Computed properties of TaSiN2 (P3m1)

TaSiN2 was built from TaAlN2 (P3m1; itself made from TaN by substitution) by replacing Al by Si.

Method
PBEsol: plane-wave DFT, gave the structure
MACE-MPA-0: machine-learned potential, relaxed for itself

Computing times, on virtual CPUs of a shared Intel Xeon (Granite Rapids) server
Method | k-points | One run
PBEsol | 13×13×6 | 20 s on 1 CPU
r2SCAN+D3(BJ)-ATM | 13×13×6 | 25 s on 1 CPU
MACE-MPA-0 | n/a | under 1 s on 1 CPU
One run is the wall time to compute the 4-atom cell from scratch, at fixed geometry with those k-points, plus any analysis of its bands, orbitals and charges, which differs between methods.

The plasma energy is the unscreened one, from the bands' slopes on the Fermi surface, which was sampled on a fine grid of its own, and not on the k-mesh. It is not the plasmon's energy, which is shifted by transitions between bands. Among metals that have been measured, Drude fits to optical data mostly come within 10% of such values for simple and noble metals. They are up to about 40% lower for transition metals and their compounds, and lower still for strongly correlated ones. The mean over directions is a root mean square, and can be far from the value in any one direction: here the values in the basal plane and along c differ by a factor of up to 2.5. Spin-orbit coupling can matter with Ta: in tests on metals with 5d elements, it lowered the plasma energy by 5% typically and 17% at most. The product ρλ of resistivity and mean free path follows from the Fermi surface alone, which was sampled on a fine grid of its own, and not on the k-mesh. It assumes one mean free path λ for all electrons, and gives neither ρ nor λ by itself. The smaller it is, the less resistivity a thin film's or wire's surfaces add. As a guide to real films it is rough: among metals that have been measured, fits to resistivity against thickness match it for some, and are larger for most, at times tenfold. The mean over directions is a harmonic one, and can be far from the value in any one direction: here the values in the basal plane and along c differ by a factor of up to 4.1. Spin-orbit coupling can matter with Ta: in tests on W and Pt, it raised ρλ by 10 to 25%.

Structure
The crystal is trigonal (P3m1). Its primitive cell in POSCAR format:
TaSiN2
1.0
2.9478 0 0
-1.4739 2.5529 0
0 0 5.7724
N Si Ta
2 1 1
Direct
0.3333 0.6667 0.3076
0.6667 0.3333 0.916
0.3333 0.6667 0.013
0.6667 0.3333 0.5334

Stability
At 0 K, MACE-MPA-0 finds no imaginary vibration in a supercell of 16 atoms.

Properties
Method | Formation energy (eV/atom) | Volume per atom (Å³) | Drude plasma energy (mean over directions), in eV | Resistivity times mean free path, ρλ (mean over directions), in 10⁻¹⁶ Ω m²
PBEsol | −0.834 | 10.86 | 3.15 | 11.7
MACE-MPA-0 | −0.726 | 11.21 | n/a | n/a

It has no band gap in PBEsol, and the states at the Fermi level are mainly Ta d.